Relaxed structures: Ga6Al2N5As3

One point defect at a time was put into Ga6Al2N5As3: N vacancy (site 1 of 5); Ga-on-Al antisite (next to 4 N); Al vacancy (next to 2 N). The perfect cell has 32 atoms. Its lattice was held, and the atoms relaxed.

Ga6Al2N5As3 (P1), relaxed in r2SCAN:
32
Lattice="-6.473 1.7401 0.0005 0 6.9603 0 -0.762 -1.7401 -10.5465" pbc="T T T"
Ga -3.829 1.739 -10.131
Ga -3.829 5.22 -10.131
Ga -1.33 0 -9.436
Ga -1.33 3.48 -9.436
N -1.197 1.74 -8.286
N -1.197 5.22 -8.286
As -4.588 1.74 -7.916
As -4.588 5.22 -7.916
Al -6.01 3.48 -7.328
Al -6.01 6.96 -7.328
Ga -2.543 1.74 -6.791
Ga -2.543 5.22 -6.791
N -2.462 0 -5.77
N -2.462 3.48 -5.77
N -5.999 3.48 -5.431
N -5.999 6.96 -5.431
Ga -0.587 0 -5.043
Ga -0.587 3.48 -5.043
Al -4.077 3.48 -4.549
Al -4.077 6.961 -4.549
N -3.998 1.74 -3.508
N -3.998 5.22 -3.508
As -1.072 -0.001 -2.779
As -1.072 3.479 -2.779
Ga -5.334 1.741 -2.083
Ga -2.4 1.739 -2.103
Ga -5.334 5.222 -2.083
Ga -2.4 5.219 -2.103
As -5.205 3.481 -0.541
As -5.205 6.962 -0.541
N -2.203 1.739 -0.038
N -2.203 5.22 -0.038

Ga6Al2N5As3 (started in P1), relaxed in PBEsol (doubtful: it relaxed to a cell whose proportions differ from the given one's by over 8%):
{"group": "Cm", "cell": {"a": 12.988, "b": 3.451, "c": 12.045, "beta": 118.64}, "sites": [["Al", "2a", 0.005, 0.5, 0.4318], ["Al", "2a", 0.2719, 0.5, 0.6947], ["As", "2a", 0.1859, 0, 0.752], ["As", "2a", 0.1985, 0, 0.2644], ["As", "2a", 0.4244, 0, 0.049], ["Ga", "2a", 0.2195, 0, 0.9616], ["Ga", "2a", 0.2558, 0, 0.479], ["Ga", "2a", 0.2745, 0.5, 0.1988], ["Ga", "2a", 0.4806, 0.5, 0.6434], ["Ga", "2a", 0.4976, 0, 0.8928], ["Ga", "2a", 0.4993, 0.5, 0.1991], ["N", "2a", 0.1718, 0.5, 0.0047], ["N", "2a", 0.1895, 0.5, 0.5147], ["N", "2a", 0.4308, 0, 0.5463], ["N", "2a", 0.4402, 0.5, 0.7851], ["N", "2a", 0.455, 0.5, 0.3326]]}

A neutral N vacancy (site 1 of 5) in Ga6Al2N5As3 (P1), 32-atom cell, relaxed in r2SCAN:
31
Lattice="-6.473 1.7401 0.0005 0 6.9603 0 -0.762 -1.7401 -10.5465" pbc="T T T"
N -2.973 0.008 -10.538
N -2.908 3.458 -10.374
Ga -3.859 1.716 -10.064
Ga -3.829 5.219 -10.121
Ga -1.313 0.011 -9.469
Ga -1.26 3.46 -9.394
N -1.209 1.731 -8.272
N -1.226 5.238 -8.289
As -4.636 1.746 -7.862
As -4.665 5.238 -7.92
Al -6.062 3.484 -7.312
Al -6.082 6.979 -7.32
Ga -2.549 1.76 -6.812
Ga -2.604 5.239 -6.806
N -2.557 0.019 -5.776
N -2.531 3.507 -5.749
N -6.119 3.462 -5.433
N -6.118 7.009 -5.44
Ga -0.714 0.008 -4.996
Ga -0.685 3.515 -4.941
Al -4.235 3.329 -4.704
Al -4.242 7.162 -4.707
N -4.078 1.774 -3.584
As -1.16 -0.071 -2.71
As -0.734 3.445 -2.616
Ga -4.612 5.186 -2.568
Ga -5.353 1.756 -2.083
Ga -2.344 1.82 -2.078
Ga -2.238 5.034 -1.78
As -5.131 6.81 -0.7
As -5.176 3.612 -0.628

A neutral N vacancy (site 1 of 5) in Ga6Al2N5As3 (P1), 32-atom cell, relaxed in PBEsol (doubtful: it relaxed to a cell whose proportions differ from the given one's by over 8%):
31
Lattice="-6.4941 1.7253 0.0137 0 6.901 0 -0.743 -1.7253 -10.5697" pbc="T T T"
N -2.89 3.413 -10.404
Ga -3.824 5.162 -10.193
Ga -3.872 1.694 -10.097
Ga -1.322 0 -9.482
Ga -1.26 3.423 -9.39
N -1.223 1.715 -8.278
N -1.243 5.182 -8.296
As -4.661 5.194 -7.967
As -4.636 1.73 -7.877
Al -6.099 3.459 -7.302
Al -6.121 6.916 -7.309
Ga -2.547 1.75 -6.801
Ga -2.606 5.198 -6.8
N -2.547 0.028 -5.776
N -2.524 3.482 -5.735
N -6.126 3.436 -5.423
N -6.129 6.957 -5.431
Ga -0.7 0.009 -4.991
Ga -0.671 3.495 -4.92
Al -4.238 3.317 -4.705
Al -4.238 7.085 -4.68
N -4.075 1.784 -3.545
As -1.176 -0.072 -2.697
Ga -4.471 5.202 -2.721
As -0.591 3.348 -2.576
Ga -5.378 1.772 -2.05
Ga -2.419 1.848 -2.138
Ga -2.196 4.901 -1.783
As -5.169 6.69 -0.718
As -5.236 3.664 -0.597
N -2.238 1.733 -0.011

A neutral Ga-on-Al antisite (next to 4 N) in Ga6Al2N5As3 (P1), 32-atom cell, relaxed in r2SCAN:
32
Lattice="-6.473 1.7401 0.0005 0 6.9603 0 -0.762 -1.7401 -10.5465" pbc="T T T"
Ga -3.832 1.74 -10.124
Ga -3.829 5.221 -10.131
Ga -1.334 0.002 -9.433
Ga -1.327 3.478 -9.445
N -1.194 1.746 -8.292
N -1.199 5.214 -8.301
As -4.591 1.739 -7.911
As -4.584 5.221 -7.916
Al -6.01 3.484 -7.329
Al -6.017 6.957 -7.345
Ga -2.54 1.747 -6.803
Ga -2.535 5.213 -6.802
N -2.423 0.002 -5.814
N -2.467 3.478 -5.772
N -6.05 6.957 -5.452
N -5.994 3.483 -5.431
Ga -0.579 0.004 -5.049
Ga -0.597 3.477 -5.045
Al -4.076 3.481 -4.548
Ga -4.069 6.959 -4.548
N -3.994 1.784 -3.47
N -3.982 5.176 -3.471
As -1.087 0.005 -2.787
As -1.057 3.477 -2.778
Ga -5.355 1.749 -2.074
Ga -2.4 1.75 -2.091
Ga -5.331 5.209 -2.067
Ga -2.388 5.211 -2.093
As -5.212 3.476 -0.52
As -5.203 6.962 -0.545
N -2.206 1.743 -0.035
N -2.206 5.218 -0.039

A neutral Ga-on-Al antisite (next to 4 N) in Ga6Al2N5As3 (P1), 32-atom cell, relaxed in PBEsol (doubtful: it relaxed to a cell whose proportions differ from the given one's by over 8%):
32
Lattice="-6.4941 1.7253 0.0137 0 6.901 0 -0.743 -1.7253 -10.5697" pbc="T T T"
Ga -3.816 5.176 -10.155
Ga -3.819 1.725 -10.149
Ga -1.332 0.002 -9.434
Ga -1.324 3.449 -9.448
N -1.2 1.732 -8.305
N -1.204 5.169 -8.314
As -4.587 1.726 -7.935
As -4.579 5.176 -7.939
Al -6.031 3.454 -7.333
Al -6.036 6.898 -7.349
Ga -2.54 1.732 -6.809
Ga -2.533 5.169 -6.807
N -2.417 0.002 -5.814
N -2.459 3.448 -5.772
N -6.045 6.898 -5.451
N -5.991 3.454 -5.43
Ga -0.56 0.004 -5.069
Ga -0.577 3.447 -5.064
Al -4.075 3.451 -4.554
Ga -4.069 6.9 -4.554
N -3.993 1.767 -3.467
N -3.98 5.134 -3.469
As -1.072 0.005 -2.802
As -1.04 3.446 -2.792
Ga -5.362 1.736 -2.084
Ga -2.421 1.736 -2.083
Ga -5.335 5.164 -2.077
Ga -2.406 5.165 -2.087
As -5.237 3.447 -0.487
As -5.228 6.904 -0.512
N -2.207 1.728 -0.04
N -2.207 5.173 -0.044

A neutral Al vacancy (next to 2 N) in Ga6Al2N5As3 (P1), 32-atom cell, relaxed in r2SCAN:
31
Lattice="-6.473 1.7401 0.0005 0 6.9603 0 -0.762 -1.7401 -10.5465" pbc="T T T"
Ga -3.886 1.704 -10.172
Ga -3.534 5.194 -10.038
Ga -1.417 0.035 -9.464
Ga -1.421 3.427 -9.432
N -2.054 5.213 -8.689
N -1.216 1.74 -8.291
As -4.658 1.723 -7.926
Al -6.003 3.617 -7.344
As -5.209 6.076 -7.27
Ga -2.803 5.263 -6.872
Ga -2.572 1.747 -6.809
N -2.376 -0.021 -5.799
N -2.482 3.524 -5.803
N -5.916 3.427 -5.447
N -5.725 6.779 -5.449
Ga -0.437 -0.093 -5.213
Ga -0.53 3.464 -5.129
Al -4.039 3.456 -4.524
Al -3.924 6.9 -4.493
N -3.882 1.682 -3.444
N -3.905 5.186 -3.416
As -0.908 -0.112 -2.888
As -0.919 3.46 -2.848
Ga -2.248 1.69 -2.17
Ga -2.316 5.152 -2.135
Ga -5.226 1.627 -2.005
Ga -5.244 5.268 -1.978
As -5.278 3.437 -0.521
N -2.226 1.777 -0.177
N -2.213 5.117 -0.152
As -5.075 6.943 -0.239

A neutral Al vacancy (next to 2 N) in Ga6Al2N5As3 (P1), 32-atom cell, relaxed in PBEsol (doubtful: it relaxed to a cell whose proportions differ from the given one's by over 8%):
31
Lattice="-6.4941 1.7253 0.0137 0 6.901 0 -0.743 -1.7253 -10.5697" pbc="T T T"
Ga -3.905 1.714 -10.075
Ga -3.605 5.184 -9.839
Ga -1.385 0.026 -9.497
Ga -1.35 3.417 -9.494
N -1.838 5.167 -8.695
N -1.203 1.711 -8.337
As -4.723 1.431 -7.833
As -4.924 5.673 -7.723
Al -6.024 3.47 -7.369
Ga -2.631 5.203 -6.887
Ga -2.544 1.704 -6.831
N -2.431 3.475 -5.85
N -2.347 -0.022 -5.794
N -5.903 3.445 -5.464
Ga -0.417 -0.084 -5.158
Ga -0.435 3.53 -5.196
N -5.832 6.89 -5.191
Al -4.006 3.453 -4.561
Al -3.998 6.882 -4.528
N -3.908 1.733 -3.453
N -3.896 5.148 -3.452
As -0.999 3.431 -2.896
As -1.007 -0.012 -2.845
Ga -5.301 1.65 -2.091
Ga -5.307 5.219 -2.124
Ga -2.395 1.731 -2.046
Ga -2.383 5.141 -2.036
As -5.291 3.451 -0.519
As -5.101 6.87 -0.379
N -2.288 1.777 -0.082
N -2.274 5.106 -0.055
